Crystal record: Mn3Ga (Pm-3n)

This crystal was derived from V3Ga (Pm-3n) by replacing V by Mn.

The geometry is from PBE (VASP, 500 eV cutoff) under symmetry constraints. Single-point runs followed with r2SCAN (GPAW). Values from the machine-learned potential SevenNet-l3i5 follow a separate relaxation.

Computing times, on virtual CPUs of a shared server
Method | k-points | One run
PBE (VASP) | 7×7×7 | not given
r2SCAN (GPAW) | 7×7×7 | 22 min on 6 CPUs
SevenNet-l3i5 | n/a | under 1 s on 1 CPU
One run is the wall time to compute the 8-atom cell from scratch, at fixed geometry with those k-points, plus any analysis of its bands, orbitals and charges, which differs between methods.

The density of states is a broadened average over interpolated bands, and can be 20% or more from the value at the Fermi level itself. The formation energy's elemental references include antiferromagnetic fcc Mn. Bulk Mn3Ga was computed with parallel spins. At its relaxed geometry under PBE, the lower of two antiparallel starts ends about 35 meV per magnetic atom lower, so the moment, gap and stability given are not the ground state's.

Cubic, Pm-3n (No. 223), with a = 4.519 Å
Mn 6c (0, 1/2, 1/4)
Ga 2a (0, 0, 0)

At 0 K, PBE finds no imaginary vibration at the zone centre.

Property | PBE | SevenNet-l3i5 | r2SCAN
Formation energy (eV/atom) | −0.001 | −0.144 | n/a
Spin moment per atom (μB) | 0.27 | n/a | 1.03
Volume per atom (Å³) | 11.54 | 11.73 | n/a
Bulk modulus (GPa) | n/a | 221 | n/a
Density of states at E_F (states/eV per atom) | 1.41 | n/a | 1.21
Highest phonon at Γ (cm⁻¹) | 300 | 327 | n/a

It has no band gap in PBE, and the states at the Fermi level are mainly Mn d. In Quantum ESPRESSO, PBE converged to another spin state. With 10×10×10 k-points in place of 7×7×7, PBE gives a spin moment per atom of 0.32 μB.

A sample of this composition has been made, with a cell that fits I4/mmm (Liu et al., 2018).